Relaxed structures: Mg2PI

In Mg2PI, every I atom was replaced by Cl or Br. Each began in the structure of Mg2PI, and the atoms and the lattice relaxed within its symmetry.

Mg2PI (R3m), relaxed in r2SCAN+D3(BJ) (VASP):
{"group": "R3m", "cell": {"a": 4.29, "c": 22.149}, "sites": [["I", "3a", 0, 0, 0.3776], ["Mg", "3a", 0, 0, 0.5265], ["Mg", "3a", 0, 0, 0.9764], ["P", "3a", 0, 0, 0.8695]]}

Mg2PI (R3m), relaxed in vdW-DF-cx (SIESTA):
{"group": "R3m", "cell": {"a": 4.351, "c": 22.339}, "sites": [["I", "3a", 0, 0, 0.3793], ["Mg", "3a", 0, 0, 0.5274], ["Mg", "3a", 0, 0, 0.9757], ["P", "3a", 0, 0, 0.8676]]}

Mg2PCl (R3m), unstable to distortion according to a learned potential, relaxed in PBE+D3(BJ) (VASP):
{"group": "R3m", "cell": {"a": 4.218, "c": 18.993}, "sites": [["Cl", "3a", 0, 0, 0.6262], ["Mg", "3a", 0, 0, 0.0092], ["Mg", "3a", 0, 0, 0.4804], ["P", "3a", 0, 0, 0.1341]]}

Mg2PCl (R3m), unstable to distortion according to a learned potential, relaxed in r2SCAN+D3(BJ) (VASP):
{"group": "R3m", "cell": {"a": 4.209, "c": 19.094}, "sites": [["Cl", "3a", 0, 0, 0.6265], ["Mg", "3a", 0, 0, 0.0093], ["Mg", "3a", 0, 0, 0.4812], ["P", "3a", 0, 0, 0.133]]}

Mg2PCl (R3m), unstable to distortion according to a learned potential, relaxed in vdW-DF-cx (SIESTA):
{"group": "R3m", "cell": {"a": 4.3, "c": 19.336}, "sites": [["Cl", "3a", 0, 0, 0.3747], ["Mg", "3a", 0, 0, 0.52], ["Mg", "3a", 0, 0, 0.99], ["P", "3a", 0, 0, 0.8653]]}

Mg2PBr (R3m), relaxed in r2SCAN+D3(BJ) (VASP):
{"group": "R3m", "cell": {"a": 4.232, "c": 20.561}, "sites": [["Br", "3a", 0, 0, 0.6246], ["Mg", "3a", 0, 0, 0.0166], ["Mg", "3a", 0, 0, 0.4774], ["P", "3a", 0, 0, 0.1314]]}

Mg2PBr (R3m), relaxed in vdW-DF-cx (SIESTA):
{"group": "R3m", "cell": {"a": 4.311, "c": 20.817}, "sites": [["Br", "3a", 0, 0, 0.3771], ["Mg", "3a", 0, 0, 0.5234], ["Mg", "3a", 0, 0, 0.9826], ["P", "3a", 0, 0, 0.867]]}

Mg2PBr (R3m), held on the lattice of Mg2PI, relaxed in PBE+D3(BJ) (VASP):
{"group": "R3m", "cell": {"a": 4.285, "c": 21.918}, "sites": [["Br", "3a", 0, 0, 0.629], ["Mg", "3a", 0, 0, 0.0197], ["Mg", "3a", 0, 0, 0.4724], ["P", "3a", 0, 0, 0.1288]]}

Mg2PBr (R3m), held on the lattice of Mg2PI, relaxed in r2SCAN+D3(BJ) (VASP):
{"group": "R3m", "cell": {"a": 4.29, "c": 22.171}, "sites": [["Br", "3a", 0, 0, 0.3688], ["Mg", "3a", 0, 0, 0.5285], ["Mg", "3a", 0, 0, 0.9801], ["P", "3a", 0, 0, 0.8726]]}

Mg2PBr (R3m), held on the lattice of Mg2PI, relaxed in vdW-DF-cx (SIESTA):
{"group": "R3m", "cell": {"a": 4.351, "c": 22.336}, "sites": [["Br", "3a", 0, 0, 0.6279], ["Mg", "3a", 0, 0, 0.0203], ["Mg", "3a", 0, 0, 0.4729], ["P", "3a", 0, 0, 0.129]]}
